Relaxed structures: MnNiO3

In MnNiO3, every Mn atom was replaced by Cr, Fe or Co. Each began in the structure of MnNiO3, and the atoms and the lattice relaxed within its symmetry.

MnNiO3 (R-3), spin-polarized, relaxed in MS1 (VASP):
{"group": "R-3", "cell": {"a": 4.897, "c": 13.586}, "sites": [["Mn", "6c", 0, 0, 0.3438], ["Ni", "6c", 0, 0, 0.1453], ["O", "18f", 0.0177, 0.703, 0.2553]]}

CrNiO3 (R-3), spin-polarized, relaxed in PBEsol (our DFT code):
{"group": "R-3", "cell": {"a": 4.827, "c": 13.587}, "sites": [["Cr", "6c", 0, 0, 0.3497], ["Ni", "6c", 0, 0, 0.1473], ["O", "18f", 0.0133, 0.3184, 0.2543]]}

CrNiO3 (R-3), spin-polarized, relaxed in MS1 (VASP):
{"group": "R-3", "cell": {"a": 4.929, "c": 13.615}, "sites": [["Cr", "6c", 0, 0, 0.3486], ["Ni", "6c", 0, 0, 0.1464], ["O", "18f", 0.0144, 0.6969, 0.2545]]}

CrNiO3 (R-3), spin-polarized, relaxed in HSE06 (our DFT code):
{"group": "R-3", "cell": {"a": 4.899, "c": 13.646}, "sites": [["Cr", "6c", 0, 0, 0.3474], ["Ni", "6c", 0, 0, 0.1458], ["O", "18f", 0.0149, 0.6486, 0.9223]]}

FeNiO3 (R-3), spin-polarized, relaxed in r2SCAN (our DFT code):
{"group": "R-3", "cell": {"a": 4.93, "c": 13.46}, "sites": [["Fe", "6c", 0, 0, 0.3529], ["Ni", "6c", 0, 0, 0.1481], ["O", "18f", 0.0102, 0.3109, 0.2522]]}

FeNiO3 (R-3), spin-polarized, relaxed in PBEsol (our DFT code) (doubtful):
{"group": "R-3", "cell": {"a": 4.783, "c": 13.171}, "sites": [["Fe", "6c", 0, 0, 0.3462], ["Ni", "6c", 0, 0, 0.1473], ["O", "18f", 0.0112, 0.6995, 0.2535]]}

FeNiO3 (R-3), spin-polarized, relaxed in HSE06 (our DFT code):
{"group": "R-3", "cell": {"a": 4.964, "c": 13.594}, "sites": [["Fe", "6c", 0, 0, 0.3508], ["Ni", "6c", 0, 0, 0.1465], ["O", "18f", 0.0161, 0.3115, 0.2537]]}

CoNiO3 (R-3), spin-polarized, relaxed in HSE06 (our DFT code):
{"group": "R-3", "cell": {"a": 4.81, "c": 13.098}, "sites": [["Co", "6c", 0, 0, 0.3445], ["Ni", "6c", 0, 0, 0.1481], ["O", "18f", 0.0087, 0.7014, 0.2532]]}
